Relaxed structures from a DFT study of Mn on Y's site in Y2O3 (Ia-3)

They can include metastable forms and reference structures, such as a clean host or a free molecule. Learned potentials proposed many of the starting structures, and made any amorphous part.

A periodic cell (MnO48Y31, charge +2, atomic moments summing to 3.8 μB), relaxed in r2SCAN:
80
Lattice="0 0 -10.6087 0 10.6087 0 10.6087 0 0" pbc="T T T"
Y 5.307 0.04 -10.603
Y 2.614 2.99 -10.593
Y 7.956 7.641 -10.597
Y 2.7 8.33 -10.587
O 6.775 3.933 -9.565
O 9.219 9.249 -9.555
O 1.494 6.776 -9.538
O 3.618 1.272 -9.397
O 9.554 1.511 -9.241
O 1.021 3.862 -9.248
O 6.291 6.848 -9.238
O 6.675 1.057 -9.121
O 3.91 4.234 -9.119
O 9.214 6.371 -9.09
O 4.2 9.333 -9.082
O 1.615 9.78 -8.806
Y 5.284 2.641 -8.309
Y 10.599 7.933 -8.253
Mn 3.169 0.004 -7.956
Y 2.306 5.304 -7.959
Y 7.593 5.306 -7.958
Y 8.309 10.607 -7.959
Y 10.602 2.675 -7.665
Y 5.285 7.969 -7.61
O 1.614 0.829 -7.106
O 4.203 1.276 -6.835
O 9.213 4.238 -6.827
O 3.909 6.375 -6.798
O 6.674 9.551 -6.798
O 6.294 3.76 -6.682
O 1.023 6.75 -6.671
O 9.556 9.1 -6.675
O 3.62 9.339 -6.519
O 9.217 1.361 -6.363
O 1.493 3.835 -6.382
O 6.773 6.675 -6.353
Y 2.699 2.277 -5.336
Y 7.958 2.969 -5.318
Y 5.293 5.309 -5.308
Y 10.598 5.273 -5.296
Y 2.614 7.62 -5.322
Y 7.955 8.273 -5.3
Y 0.01 10.534 -5.299
Y 5.305 10.566 -5.313
O 6.78 1.35 -4.3
O 3.787 3.892 -4.291
O 9.127 6.675 -4.253
O 1.499 9.215 -4.215
O 1.069 1.491 -4.03
O 3.936 1.026 -3.855
O 9.544 3.796 -3.938
O 4.245 6.809 -3.934
O 6.343 9.104 -3.928
O 6.67 4.25 -3.827
O 1.373 6.338 -3.823
O 9.249 9.569 -3.818
Y 5.304 2.65 -3.004
Y 0.005 7.941 -2.963
Y 2.328 0 -2.656
Y 7.615 0.002 -2.656
Y 2.983 5.305 -2.654
Y 8.279 5.303 -2.654
Y 0.003 2.667 -2.345
Y 5.301 7.96 -2.307
O 9.249 1.038 -1.488
O 1.373 4.269 -1.49
O 6.671 6.361 -1.486
O 3.937 9.584 -1.457
O 6.339 1.503 -1.382
O 4.243 3.798 -1.376
O 9.54 6.815 -1.37
O 1.068 9.118 -1.277
O 1.501 1.395 -1.094
O 9.129 3.934 -1.052
O 3.789 6.717 -1.016
O 6.783 9.259 -1.012
Y 0.01 0.078 -0.009
Y 7.953 2.335 -0.011
Y 5.295 5.297 -0.004
Y 10.599 5.337 -0.016

A periodic cell (MnO48Y31, atomic moments summing to 3.9 μB), relaxed in r2SCAN:
80
Lattice="0 0 -10.6087 0 10.6087 0 10.6087 0 0" pbc="T T T"
Y 5.279 0.048 -10.571
Y 0.028 0.053 -10.597
Y 5.294 5.317 -10.604
Y 7.955 7.633 -10.6
Y 2.67 8.357 -10.56
O 3.834 1.447 -9.668
O 6.784 3.937 -9.572
O 1.49 6.729 -9.554
O 9.178 9.245 -9.564
O 9.564 1.509 -9.235
O 1.026 3.833 -9.24
O 6.308 6.847 -9.234
O 6.701 1.05 -9.115
O 3.913 4.279 -9.119
O 9.221 6.368 -9.098
O 4.129 9.318 -9.057
O 1.491 9.691 -8.989
Y 5.26 2.612 -8.327
Y 0.016 7.964 -8.283
Y 8.316 0 -7.959
Y 2.299 5.304 -7.96
Y 7.591 5.304 -7.958
Mn 2.883 10.571 -7.967
Y 0.025 2.638 -7.636
Y 5.261 7.995 -7.579
O 1.513 0.894 -6.94
O 4.179 1.332 -6.821
O 9.228 4.24 -6.825
O 3.913 6.334 -6.797
O 6.7 9.558 -6.803
O 6.321 3.778 -6.684
O 1.026 6.775 -6.679
O 9.562 9.098 -6.684
O 9.184 1.363 -6.355
O 1.495 3.875 -6.367
O 6.78 6.679 -6.347
O 3.823 9.174 -6.257
Y 2.684 2.247 -5.366
Y 5.281 10.575 -5.35
Y 7.957 2.977 -5.321
Y 5.296 5.292 -5.312
Y 10.606 5.285 -5.305
Y 2.651 7.599 -5.297
Y 7.954 8.291 -5.301
Y 0.036 10.554 -5.325
O 6.797 1.37 -4.278
O 3.802 3.894 -4.293
O 9.121 6.675 -4.258
O 1.492 9.212 -4.218
O 1.055 1.481 -3.991
O 9.552 3.803 -3.94
O 4.262 6.777 -3.909
O 6.354 9.109 -3.924
O 3.93 1.032 -3.842
O 6.682 4.251 -3.821
O 1.362 6.332 -3.803
O 9.247 9.568 -3.824
Y 5.303 2.644 -3.01
Y 0.002 7.952 -2.978
Y 2.32 0.002 -2.654
Y 7.608 0 -2.655
Y 2.999 5.303 -2.655
Y 8.289 5.305 -2.655
Y 0.004 2.657 -2.335
Y 5.303 7.967 -2.298
O 9.245 1.043 -1.488
O 1.362 4.277 -1.508
O 6.68 6.359 -1.489
O 3.928 9.575 -1.455
O 6.352 1.501 -1.382
O 4.263 3.835 -1.4
O 9.552 6.806 -1.372
O 1.053 9.123 -1.32
O 1.489 1.395 -1.088
O 9.12 3.931 -1.056
O 3.799 6.715 -1.017
O 6.793 9.242 -1.028
Y 7.954 2.321 -0.005
Y 2.652 3.011 -0.012
Y 10.602 5.319 -0.006

A periodic cell (MnO48Y31, charge -2, atomic moments summing to 4 μB), relaxed in r2SCAN:
80
Lattice="0 0 -10.6087 0 10.6087 0 10.6087 0 0" pbc="T T T"
Y 0.022 0.02 -10.598
Y 0.005 5.319 -10.602
Y 5.299 5.327 -10.602
Y 7.965 7.623 -10.596
Y 2.68 8.333 -10.587
Y 5.279 10.606 -10.564
O 3.979 1.533 -9.794
O 6.799 3.934 -9.586
O 1.509 6.696 -9.563
O 9.134 9.238 -9.563
O 4.373 8.976 -9.34
O 9.57 1.502 -9.232
O 1.034 3.817 -9.238
O 6.38 6.788 -9.22
O 6.716 1.034 -9.11
O 3.917 4.307 -9.118
O 9.253 6.352 -9.111
O 1.39 9.608 -9.147
Y 5.263 2.611 -8.328
Y 0.064 8.004 -8.249
Y 2.289 5.292 -7.959
Y 7.615 5.31 -7.962
Y 8.307 10.607 -7.954
Y 0.027 2.626 -7.612
Y 5.283 7.997 -7.624
Mn 2.497 10.074 -7.557
O 1.402 1.057 -6.807
O 9.241 4.243 -6.804
O 3.895 6.367 -6.818
O 6.681 9.581 -6.806
O 6.375 3.858 -6.707
O 0.977 6.686 -6.684
O 9.491 9.082 -6.683
O 4.409 1.677 -6.554
O 9.132 1.361 -6.35
O 1.496 3.906 -6.342
O 6.783 6.692 -6.346
O 3.847 9.25 -6.305
Y 5.295 0.052 -5.354
Y 2.575 7.654 -5.377
Y 0.073 10.529 -5.369
Y 2.682 2.287 -5.342
Y 7.941 2.992 -5.334
Y 5.279 5.311 -5.333
Y 10.598 5.268 -5.293
Y 7.928 8.3 -5.295
O 6.81 1.395 -4.262
O 3.797 3.943 -4.265
O 9.097 6.667 -4.253
O 1.501 9.213 -4.178
O 4.252 6.824 -3.953
O 1.038 1.47 -3.938
O 9.535 3.788 -3.923
O 6.343 9.137 -3.93
O 3.926 1.045 -3.79
O 6.67 4.276 -3.827
O 1.357 6.351 -3.826
O 9.238 9.55 -3.818
Y 5.3 2.658 -3.001
Y 10.602 7.959 -2.983
Y 7.616 0.006 -2.662
Y 3 5.336 -2.676
Y 2.306 0.012 -2.639
Y 8.288 5.297 -2.65
Y 0.005 2.644 -2.322
Y 5.296 7.978 -2.32
O 9.24 1.046 -1.497
O 1.368 4.287 -1.527
O 6.681 6.355 -1.497
O 3.926 9.575 -1.511
O 6.376 1.503 -1.401
O 4.272 3.863 -1.408
O 9.557 6.794 -1.375
O 1.027 9.126 -1.362
O 1.483 1.405 -1.054
O 3.805 6.699 -1.058
O 6.827 9.226 -1.069
O 9.12 3.928 -1.041
Y 7.948 2.304 -0.003
Y 2.677 3.013 -0.016

A periodic cell (MnO48Y31, charge -1, atomic moments summing to 4.8 μB), relaxed in r2SCAN:
80
Lattice="0 0 -10.6087 0 10.6087 0 10.6087 0 0" pbc="T T T"
Y 0.033 0.012 -10.58
Y 5.269 0.003 -10.57
Y 2.66 2.981 -10.596
Y 5.301 5.305 -10.604
Y 7.955 7.617 -10.604
Y 2.661 8.328 -10.576
O 3.814 1.387 -9.585
O 6.795 3.924 -9.573
O 1.496 6.684 -9.566
O 9.127 9.236 -9.567
O 4.291 9.075 -9.261
O 9.563 1.499 -9.229
O 1.039 3.816 -9.235
O 6.353 6.794 -9.23
O 6.691 1.04 -9.115
O 3.921 4.268 -9.115
O 9.236 6.353 -9.116
O 1.4 9.58 -9.097
Y 5.271 2.615 -8.303
Y 0.025 7.978 -8.303
Y 8.303 0 -7.958
Y 2.304 5.304 -7.959
Y 7.606 5.304 -7.96
Mn 2.957 10.577 -7.949
Y 0.025 2.632 -7.615
Y 5.274 7.989 -7.62
O 1.393 1.037 -6.808
O 9.235 4.255 -6.801
O 3.92 6.346 -6.803
O 6.685 9.568 -6.803
O 4.296 1.535 -6.654
O 6.352 3.816 -6.69
O 1.039 6.793 -6.683
O 9.561 9.11 -6.687
O 9.123 1.372 -6.352
O 1.496 3.928 -6.351
O 3.791 9.233 -6.36
O 6.794 6.685 -6.347
Y 5.268 0.003 -5.348
Y 2.661 2.281 -5.342
Y 7.952 2.991 -5.315
Y 0 5.301 -5.307
Y 5.299 5.302 -5.316
Y 2.655 7.63 -5.323
Y 7.948 8.307 -5.305
Y 0.033 10.6 -5.336
O 6.792 1.379 -4.267
O 3.808 3.926 -4.264
O 9.113 6.682 -4.261
O 1.492 9.224 -4.249
O 1.036 1.485 -3.934
O 9.559 3.81 -3.93
O 4.259 6.801 -3.931
O 6.341 9.115 -3.93
O 3.917 1.036 -3.813
O 6.68 4.261 -3.815
O 1.371 6.349 -3.811
O 9.23 9.566 -3.818
Y 5.297 2.643 -3.006
Y 10.606 7.964 -2.995
Y 2.301 0.001 -2.653
Y 7.603 0.001 -2.655
Y 2.994 5.305 -2.655
Y 8.297 5.304 -2.654
Y 10.607 2.646 -2.312
Y 5.299 7.966 -2.303
O 9.232 1.042 -1.49
O 1.372 4.262 -1.5
O 6.681 6.348 -1.494
O 3.919 9.571 -1.496
O 6.345 1.494 -1.382
O 4.26 3.812 -1.38
O 9.56 6.798 -1.379
O 1.036 9.124 -1.369
O 1.49 1.386 -1.056
O 9.112 3.926 -1.047
O 3.808 6.685 -1.045
O 6.797 9.23 -1.045
Y 7.949 2.301 -0.003
Y 0.001 5.306 -0.001

A periodic cell (MnO48Y31, charge +1, atomic moments summing to 3 μB), relaxed in r2SCAN:
80
Lattice="0 0 -10.6087 0 10.6087 0 10.6087 0 0" pbc="T T T"
Y 5.293 0.03 -10.594
Y 0.047 0.06 -10.584
Y 2.617 2.993 -10.596
Y 7.964 7.636 -10.598
Y 2.68 8.357 -10.557
O 6.781 3.933 -9.563
O 9.2 9.253 -9.558
O 1.498 6.731 -9.55
O 3.589 1.282 -9.401
O 9.557 1.506 -9.23
O 1.027 3.84 -9.24
O 6.306 6.841 -9.234
O 6.667 1.059 -9.12
O 3.915 4.232 -9.116
O 9.225 6.381 -9.094
O 4.222 9.311 -9.101
O 1.596 9.701 -8.957
Y 5.277 2.632 -8.295
Y 0.037 7.973 -8.279
Mn 3.039 0.002 -7.956
Y 8.309 0.001 -7.959
Y 2.305 5.305 -7.959
Y 7.606 5.304 -7.959
Y 0.035 2.637 -7.639
Y 5.276 7.977 -7.623
O 1.598 0.908 -6.961
O 4.22 1.295 -6.819
O 9.225 4.229 -6.822
O 3.915 6.378 -6.802
O 6.666 9.55 -6.799
O 6.305 3.767 -6.684
O 1.026 6.768 -6.677
O 9.556 9.102 -6.688
O 3.584 9.329 -6.518
O 9.202 1.356 -6.358
O 1.498 3.878 -6.368
O 6.782 6.675 -6.356
Y 2.679 2.252 -5.359
Y 7.963 2.972 -5.321
Y 5.295 5.308 -5.306
Y 10.601 5.28 -5.304
Y 2.616 7.617 -5.322
Y 7.957 8.284 -5.304
Y 0.048 10.548 -5.334
Y 5.295 10.579 -5.324
O 6.777 1.351 -4.3
O 3.804 3.904 -4.285
O 9.123 6.678 -4.256
O 1.503 9.212 -4.217
O 1.06 1.485 -4.001
O 3.931 1.024 -3.853
O 9.549 3.799 -3.939
O 4.245 6.815 -3.935
O 6.34 9.107 -3.928
O 6.679 4.249 -3.825
O 1.372 6.343 -3.821
O 9.251 9.572 -3.83
Y 5.296 2.651 -3.013
Y 0.001 7.952 -2.972
Y 2.318 0.001 -2.654
Y 7.616 -0.001 -2.654
Y 2.992 5.304 -2.655
Y 8.288 5.305 -2.655
Y 0.002 2.658 -2.337
Y 5.297 7.959 -2.296
O 9.251 1.038 -1.48
O 1.372 4.268 -1.487
O 6.679 6.36 -1.484
O 3.93 9.585 -1.457
O 6.341 1.502 -1.382
O 4.245 3.795 -1.374
O 9.549 6.81 -1.37
O 1.06 9.124 -1.308
O 1.502 1.397 -1.09
O 9.123 3.931 -1.054
O 3.803 6.705 -1.025
O 6.778 9.258 -1.01
Y 7.958 2.324 -0.004
Y 5.295 5.302 -0.003
Y 10.601 5.328 -0.004

A periodic cell (MnO48Y31, charge +3, atomic moments summing to 1 μB), relaxed in r2SCAN:
80
Lattice="0 0 -10.6087 0 10.6087 0 10.6087 0 0" pbc="T T T"
O 9.21 9.235 -9.553
O 6.792 3.923 -9.548
O 1.492 6.742 -9.537
O 9.55 1.499 -9.238
O 1.023 3.857 -9.247
O 6.336 6.811 -9.238
O 4.248 9.166 -9.237
O 6.636 1.042 -9.11
O 3.392 1.095 -9.115
O 3.915 4.143 -9.097
O 9.232 6.364 -9.097
O 1.59 9.709 -8.88
Y 10.596 7.913 -8.259
Y 5.333 2.644 -8.219
Y 2.313 5.3 -7.959
Y 7.615 5.303 -7.959
Mn 2.783 10.595 -7.956
Y 8.316 10.606 -7.956
Y 10.593 2.688 -7.655
Y 5.321 7.96 -7.692
O 1.594 0.872 -7.022
O 9.233 4.241 -6.821
O 3.914 6.448 -6.816
O 3.402 9.496 -6.785
O 6.636 9.557 -6.808
O 4.26 1.459 -6.668
O 6.343 3.797 -6.676
O 1.023 6.742 -6.669
O 9.55 9.102 -6.678
O 9.213 1.367 -6.359
O 1.492 3.856 -6.384
O 6.789 6.684 -6.371
Y 5.363 0.06 -5.306
Y 2.703 2.311 -5.304
Y 7.982 2.989 -5.307
Y 5.313 5.329 -5.305
Y 10.6 5.267 -5.297
Y 2.583 7.572 -5.3
Y 7.947 8.275 -5.305
Y 10.604 10.551 -5.283
O 6.807 1.361 -4.295
O 3.816 3.924 -4.274
O 9.133 6.678 -4.257
O 1.542 9.223 -4.268
O 1.063 1.474 -3.985
O 9.564 3.794 -3.926
O 4.243 6.822 -3.948
O 6.346 9.128 -3.931
O 3.957 1.033 -3.822
O 6.684 4.259 -3.83
O 1.397 6.345 -3.833
O 9.265 9.57 -3.815
Y 5.311 2.661 -2.987
Y 0.007 7.945 -2.969
Y 3.014 5.302 -2.653
Y 8.293 5.301 -2.653
Y 2.344 10.606 -2.652
Y 7.626 10.604 -2.655
Y 0.006 2.656 -2.336
Y 5.311 7.94 -2.32
O 9.264 1.03 -1.49
O 1.396 4.257 -1.476
O 6.682 6.342 -1.476
O 3.958 9.569 -1.482
O 6.347 1.475 -1.376
O 4.244 3.781 -1.36
O 9.563 6.808 -1.379
O 1.064 9.126 -1.317
O 1.541 1.378 -1.033
O 9.132 3.924 -1.05
O 3.816 6.679 -1.031
O 6.806 9.242 -1.012
Y 10.598 0.05 -0.025
Y 7.947 2.33 0.001
Y 2.582 3.033 -0.011
Y 5.311 5.273 -0.001
Y 10.6 5.332 -0.01
Y 7.981 7.613 -0.001
Y 2.704 8.292 -0.001
Y 5.364 10.545 -0.006

A periodic cell (MnO48Y31, charge +4), relaxed in r2SCAN:
80
Lattice="0 0 -10.6087 0 10.6087 0 10.6087 0 0" pbc="T T T"
Y 7.906 2.321 -10.602
Y 2.701 3.019 -10.543
Mn 10.515 0.197 -10.413
O 9.373 9.502 -9.947
O 3.842 1.389 -9.594
O 6.82 3.927 -9.577
O 1.505 6.747 -9.57
O 1.134 9.97 -9.403
O 9.831 1.349 -9.332
O 6.369 6.831 -9.264
O 1.034 3.818 -9.222
O 4.161 9.144 -9.24
O 6.761 1.051 -9.121
O 3.914 4.254 -9.128
O 9.255 6.471 -9.127
Y 5.339 2.675 -8.292
Y 0.045 7.943 -8.333
Y 7.632 5.347 -7.955
Y 3.043 0.067 -7.942
Y 2.326 5.336 -7.945
Y 8.277 10.594 -7.906
Y 5.277 7.953 -7.636
Y 0.08 2.718 -7.545
O 1.393 1.027 -6.795
O 9.256 4.279 -6.808
O 3.922 6.352 -6.802
O 9.569 9.124 -6.794
O 6.696 9.578 -6.82
O 4.263 1.489 -6.699
O 6.369 3.827 -6.707
O 1.032 6.832 -6.718
O 9.12 1.381 -6.453
O 6.785 6.699 -6.374
O 3.806 9.248 -6.36
O 1.51 3.921 -6.335
Y 2.683 2.3 -5.255
Y 7.951 2.989 -5.33
Y 0.004 5.326 -5.291
Y 5.316 5.303 -5.311
Y 2.671 7.614 -5.297
Y 7.961 8.273 -5.327
Y 0.01 10.595 -5.315
Y 5.31 10.598 -5.284
O 6.839 1.351 -4.258
O 3.834 3.907 -4.257
O 9.112 6.674 -4.264
O 1.5 9.233 -4.256
O 9.591 3.766 -3.911
O 4.264 6.781 -3.93
O 6.387 9.109 -3.917
O 9.246 9.577 -3.851
O 3.928 1.026 -3.79
O 1.048 1.451 -3.836
O 6.702 4.245 -3.833
O 1.378 6.346 -3.799
Y 5.337 2.644 -2.995
Y 10.596 7.95 -2.979
Y 2.996 5.271 -2.667
Y 8.304 5.279 -2.676
Y 2.29 10.535 -2.67
Y 7.635 10.544 -2.668
Y 10.573 2.639 -2.306
Y 5.306 7.931 -2.339
O 1.382 4.11 -1.495
O 6.712 6.352 -1.496
O 3.954 9.573 -1.517
O 6.452 1.488 -1.382
O 4.271 3.783 -1.359
O 9.578 6.737 -1.393
O 1.045 9.124 -1.375
O 9.392 0.765 -1.195
O 3.805 6.68 -1.063
O 9.133 3.845 -1.037
O 6.819 9.225 -1.027
O 1.169 1.106 -0.633
Y 7.959 7.588 -0.085
Y 2.676 8.296 -0.092
Y 0.017 5.303 -0.017
Y 5.311 5.319 -0.015
Y 5.315 10.593 -0.014

A periodic cell (MnO96Y63, charge +2, atomic moments summing to 2.1 μB), relaxed in r2SCAN:
160
Lattice="-10.6087 -10.6087 0 -10.6087 0 -10.6087 0 -10.6087 -10.6087" pbc="T T T"
Mn -21.214 -21.211 -21.213
O -11.916 -11.866 -20.399
O -14.853 -14.397 -19.853
O -17.303 -16.961 -19.724
Y -13.591 -15.894 -18.571
Y -12.855 -10.637 -18.608
Y -15.913 -13.256 -18.225
Y -10.569 -7.974 -18.24
O -17.295 -14.862 -17.398
O -14.512 -11.646 -17.434
O -9.224 -9.571 -17.391
O -16.962 -19.723 -17.304
O -14.862 -17.398 -17.295
O -11.644 -12.107 -17.349
O -19.723 -17.303 -16.962
O -14.422 -14.532 -16.965
O -12.103 -9.238 -17.038
Y -13.257 -18.224 -15.914
Y -15.911 -15.91 -15.911
Y -18.569 -13.592 -15.894
Y -13.261 -12.919 -15.927
Y -10.608 -10.612 -15.915
Y -7.948 -8.301 -15.899
O -14.397 -19.851 -14.852
O -17.398 -17.295 -14.861
O -12.11 -14.545 -14.872
O -9.125 -11.985 -14.873
O -14.413 -9.234 -14.871
O -11.646 -17.435 -14.511
O -16.964 -14.423 -14.533
O -14.871 -12.108 -14.545
O -9.572 -9.12 -14.538
O -11.652 -6.804 -14.544
O -14.532 -16.964 -14.423
O -19.852 -14.852 -14.397
O -9.235 -14.871 -14.414
O -11.99 -11.653 -14.443
O -6.672 -9.565 -14.414
Y -15.894 -18.57 -13.592
Y -10.616 -13.262 -13.605
Y -18.224 -15.912 -13.257
Y -12.919 -15.927 -13.26
Y -13.604 -10.617 -13.262
Y -8.302 -10.608 -13.259
Y -12.915 -5.315 -13.267
Y -2.976 -10.647 -13.24
Y -10.638 -18.607 -12.854
Y -15.927 -13.26 -12.92
Y -5.315 -13.267 -12.914
Y -10.606 -7.956 -12.913
O -9.238 -17.038 -12.103
O -14.545 -14.873 -12.11
O -17.347 -11.643 -12.107
O -6.679 -11.644 -12.096
O -11.988 -9.566 -12.105
O -9.23 -6.342 -12.09
O -11.653 -14.443 -11.991
O -9.566 -12.104 -11.989
O -14.872 -9.125 -11.986
O -4.178 -9.111 -11.978
O -6.343 -6.802 -11.98
O -11.644 -3.826 -11.992
O -11.867 -20.4 -11.914
O -20.395 -11.917 -11.869
O -6.804 -14.543 -11.653
O -14.441 -11.991 -11.654
O -12.107 -17.349 -11.645
O -17.434 -14.511 -11.646
O -3.826 -11.991 -11.644
O -9.111 -9.227 -11.65
O -12.096 -6.679 -11.646
Y -7.974 -18.238 -10.569
Y -10.612 -15.914 -10.608
Y -5.304 -15.911 -10.608
Y -13.261 -13.605 -10.617
Y -18.608 -12.854 -10.639
Y -7.957 -12.913 -10.606
Y -15.914 -10.609 -10.612
Y -10.608 -10.608 -10.609
Y -5.303 -10.606 -10.606
Y -2.608 -8.361 -10.578
Y -13.258 -8.302 -10.609
Y -7.955 -7.611 -10.601
Y -10.606 -5.302 -10.607
Y -5.304 -5.302 -10.608
Y -13.24 -2.976 -10.647
O -9.121 -14.537 -9.571
O -12.105 -11.988 -9.566
O -17.39 -9.223 -9.572
O -6.774 -9.224 -9.562
O -14.412 -6.672 -9.565
O -3.783 -6.704 -9.572
O -9.11 -3.865 -9.571
O -0.811 -9.303 -9.35
O -9.351 -0.809 -9.304
O -9.571 -17.389 -9.224
O -14.872 -14.413 -9.236
O -17.037 -12.102 -9.239
O -6.343 -12.089 -9.23
O -11.648 -9.111 -9.228
O -9.562 -6.772 -9.225
O -11.986 -14.871 -9.126
O -9.228 -11.649 -9.112
O -14.537 -9.572 -9.121
O -3.867 -9.572 -9.11
O -6.671 -6.343 -9.106
O -11.978 -4.177 -9.112
Y -10.579 -2.607 -8.363
Y -10.608 -13.258 -8.303
Y -5.287 -7.956 -8.296
Y -15.899 -7.948 -8.303
Y -18.238 -10.569 -7.975
Y -12.914 -10.606 -7.957
Y -7.612 -10.6 -7.954
Y -8.296 -5.287 -7.957
Y -2.991 -5.305 -7.96
Y -8.302 -15.898 -7.949
Y -10.601 -7.953 -7.612
Y -5.324 -2.647 -7.625
O -14.544 -11.652 -6.803
O -9.225 -9.561 -6.774
O -1.363 -6.363 -6.819
O -11.98 -6.344 -6.802
O -6.684 -4.252 -6.792
O -9.565 -14.412 -6.672
O -11.644 -12.096 -6.679
O -6.345 -9.106 -6.671
O -4.253 -6.792 -6.684
O -9.571 -3.782 -6.705
O -3.817 -3.92 -6.357
O -6.818 -1.364 -6.364
O -6.802 -11.981 -6.345
O -12.09 -9.23 -6.343
O -9.105 -6.67 -6.345
Y -13.267 -12.915 -5.316
Y -15.911 -10.607 -5.304
Y -10.607 -10.605 -5.302
Y -5.303 -10.607 -5.305
Y -7.956 -8.296 -5.287
Y -2.648 -7.624 -5.324
Y -10.608 -5.304 -5.303
Y -5.304 -5.304 -5.304
Y 0.001 -5.303 -5.303
Y -7.96 -2.99 -5.304
O -6.793 -6.683 -4.252
O -1.492 -3.913 -4.255
O -9.111 -11.977 -4.179
O -9.572 -9.11 -3.866
O -6.355 -3.817 -3.921
O -4.254 -1.491 -3.913
O -11.992 -11.643 -3.825
O -6.703 -9.571 -3.784
O -3.921 -6.355 -3.818
Y -10.647 -13.24 -2.975
Y -5.304 -7.96 -2.99
Y -8.361 -10.579 -2.607
Y -7.625 -5.323 -2.647
O -3.914 -4.255 -1.492
O -6.362 -6.817 -1.363
O -9.303 -9.351 -0.809

A periodic cell (MnO96Y63, atomic moments summing to 3.9 μB), relaxed in r2SCAN:
160
Lattice="-10.6087 -10.6087 0 -10.6087 0 -10.6087 0 -10.6087 -10.6087" pbc="T T T"
O -11.956 -11.852 -20.345
O -14.851 -14.397 -19.856
O -17.297 -16.971 -19.732
Y -13.59 -15.888 -18.574
Y -12.869 -10.578 -18.598
Y -15.903 -13.249 -18.23
Y -10.608 -7.961 -18.218
O -17.28 -14.866 -17.416
O -14.518 -11.642 -17.422
O -9.226 -9.574 -17.396
O -16.959 -19.727 -17.307
O -14.856 -17.399 -17.3
O -11.638 -12.085 -17.344
O -14.413 -14.528 -16.967
O -19.713 -17.285 -16.946
O -12.103 -9.234 -16.936
Y -13.253 -18.225 -15.915
Y -15.905 -15.913 -15.92
Y -18.561 -13.606 -15.92
Y -13.25 -12.908 -15.939
Y -10.604 -10.606 -15.91
Y -7.948 -8.299 -15.913
O -14.393 -19.852 -14.856
O -17.389 -17.295 -14.87
O -12.107 -14.541 -14.873
O -9.118 -11.988 -14.861
O -14.428 -9.23 -14.864
O -11.639 -17.441 -14.518
O -16.949 -14.42 -14.542
O -14.859 -12.107 -14.547
O -9.561 -9.112 -14.532
O -11.654 -6.798 -14.529
O -14.525 -16.961 -14.428
O -19.835 -14.873 -14.427
O -9.235 -14.878 -14.414
O -11.986 -11.658 -14.432
O -6.674 -9.566 -14.416
Y -15.892 -18.571 -13.601
Y -10.613 -13.266 -13.607
Y -18.213 -15.912 -13.268
Y -12.905 -15.937 -13.263
Y -13.604 -10.611 -13.266
Y -8.303 -10.605 -13.258
Y -12.922 -5.303 -13.263
Y -2.97 -10.639 -13.226
Y -15.902 -13.265 -12.925
Y -5.318 -13.265 -12.914
Y -10.605 -7.95 -12.912
Y -10.638 -18.644 -12.848
O -9.239 -17.044 -12.101
O -14.525 -14.882 -12.106
O -6.692 -11.653 -12.1
O -17.275 -11.64 -12.117
O -11.985 -9.565 -12.106
O -9.23 -6.333 -12.098
O -11.642 -14.446 -11.989
O -20.147 -12.157 -12.041
O -9.572 -12.103 -11.987
O -14.864 -9.12 -11.983
O -4.218 -9.126 -11.989
O -6.343 -6.805 -11.986
O -11.665 -3.817 -11.998
O -11.895 -20.363 -11.916
O -12.107 -17.342 -11.653
O -17.402 -14.528 -11.662
O -6.809 -14.547 -11.651
O -14.41 -11.995 -11.654
O -3.836 -11.988 -11.647
O -9.115 -9.225 -11.647
O -12.094 -6.674 -11.644
Y -18.585 -12.882 -10.662
Y -7.978 -18.265 -10.579
Y -10.611 -15.94 -10.605
Y -13.255 -13.619 -10.612
Y -7.963 -12.919 -10.607
Y -15.902 -10.618 -10.609
Y -10.609 -10.609 -10.609
Y -5.315 -10.599 -10.609
Y -13.254 -8.298 -10.61
Y -2.632 -8.335 -10.556
Y -7.962 -7.599 -10.605
Y -10.606 -5.277 -10.612
Y -5.304 -5.304 -10.609
Y -13.24 -2.953 -10.639
O -9.123 -14.543 -9.574
O -12.103 -11.992 -9.571
O -17.381 -9.229 -9.571
O -6.807 -9.222 -9.563
O -14.409 -6.671 -9.566
O -3.816 -6.689 -9.556
O -9.11 -3.875 -9.564
O -9.323 -0.854 -9.303
O -9.553 -17.401 -9.22
O -14.874 -14.412 -9.232
O -16.999 -12.091 -9.229
O -6.354 -12.097 -9.234
O -11.645 -9.115 -9.23
O -1.068 -9.063 -9.179
O -9.575 -6.771 -9.229
O -11.988 -14.885 -9.12
O -9.233 -11.653 -9.112
O -14.526 -9.565 -9.118
O -3.942 -9.577 -9.101
O -6.692 -6.335 -9.112
O -11.978 -4.174 -9.117
Y -10.579 -2.574 -8.37
Y -10.613 -13.268 -8.305
Y -15.9 -7.952 -8.304
Y -5.315 -7.952 -8.293
Y -8.295 -15.914 -7.954
Y -18.248 -10.579 -7.991
Y -12.914 -10.612 -7.96
Y -7.613 -10.606 -7.952
Y -8.313 -5.28 -7.955
Y -3.004 -5.305 -7.95
Y -10.605 -7.951 -7.611
Y -5.325 -2.646 -7.617
O -14.543 -11.651 -6.801
O -9.231 -9.56 -6.786
O -11.982 -6.34 -6.804
O -1.383 -6.345 -6.791
O -6.692 -4.256 -6.79
O -9.564 -14.42 -6.689
O -11.657 -12.106 -6.686
O -6.359 -9.11 -6.671
O -4.268 -6.797 -6.676
O -9.579 -3.776 -6.699
O -6.789 -11.987 -6.353
O -12.1 -9.229 -6.356
O -6.824 -1.365 -6.362
O -9.11 -6.676 -6.344
O -3.829 -3.922 -6.348
Y -13.27 -12.919 -5.305
Y -10.613 -10.611 -5.308
Y -5.304 -10.609 -5.305
Y -7.967 -8.309 -5.279
Y -2.657 -7.611 -5.298
Y -10.609 -5.304 -5.304
Y -5.312 -5.305 -5.298
Y 0 -5.304 -5.305
Y -7.965 -2.993 -5.302
Y -5.304 0 -5.305
O -9.115 -11.983 -4.282
O -6.804 -6.689 -4.251
O -1.505 -3.933 -4.272
O -9.579 -9.132 -3.873
O -6.361 -3.818 -3.918
O -4.258 -1.49 -3.911
O -11.991 -11.644 -3.822
O -6.699 -9.576 -3.796
O -3.937 -6.351 -3.802
Y -10.61 -13.257 -3
Y -5.315 -7.968 -2.987
Y -8.348 -10.64 -2.62
Y -7.628 -5.329 -2.643
O -3.92 -4.247 -1.486
O -6.367 -6.82 -1.362
O -9.262 -9.366 -0.873
Y -5.304 -5.304 0
Mn 0 0.001 0.001
